Relaxed structures: Zr

Films of Zr with (0001) faces were cut to different thicknesses. Each has the bulk's composition, and bare surfaces. The in-plane lattice was held at the bulk's, and all atoms relaxed.

The (0001) surface of Zr (P6/mmm), 5.2 Å film, relaxed in PBE (VASP):
5
Lattice="5.0439 0 0 -2.522 4.3682 0 0 0 16.1483" pbc="T T F"
Zr 2.522 1.456 6.67
Zr 0 2.912 6.67
Zr 0 0 8.074
Zr 2.522 1.456 9.478
Zr 0 2.912 9.478

The (0001) surface of Zr (P6/mmm), 8.4 Å film, relaxed in PBE (VASP):
8
Lattice="5.0439 0 0 -2.522 4.3682 0 0 0 19.2966" pbc="T T F"
Zr 2.522 1.456 6.687
Zr 0 2.912 6.687
Zr 0 0 8.03
Zr 2.522 1.456 9.648
Zr 0 2.912 9.648
Zr 0 0 11.267
Zr 2.522 1.456 12.61
Zr 0 2.912 12.61

The (0001) surface of Zr (P6/mmm), 11.5 Å film, relaxed in PBE (VASP):
11
Lattice="5.0439 0 0 -2.522 4.3682 0 0 0 22.445" pbc="T T F"
Zr 2.522 1.456 6.68
Zr 0 2.912 6.68
Zr 0 0 8.018
Zr 2.522 1.456 9.689
Zr 0 2.912 9.689
Zr 0 0 11.222
Zr 2.522 1.456 12.756
Zr 0 2.912 12.756
Zr 0 0 14.427
Zr 2.522 1.456 15.765
Zr 0 2.912 15.765

The (0001) surface of Zr (P6/mmm), 14.7 Å film, relaxed in PBE (VASP):
14
Lattice="5.0439 0 0 -2.522 4.3682 0 0 0 25.5933" pbc="T T F"
Zr 2.522 1.456 6.69
Zr 0 2.912 6.69
Zr 0 0 8.024
Zr 2.522 1.456 9.691
Zr 0 2.912 9.691
Zr 0 0 11.219
Zr 2.522 1.456 12.797
Zr 0 2.912 12.797
Zr 0 0 14.375
Zr 2.522 1.456 15.902
Zr 0 2.912 15.902
Zr 0 0 17.569
Zr 2.522 1.456 18.903
Zr 0 2.912 18.903
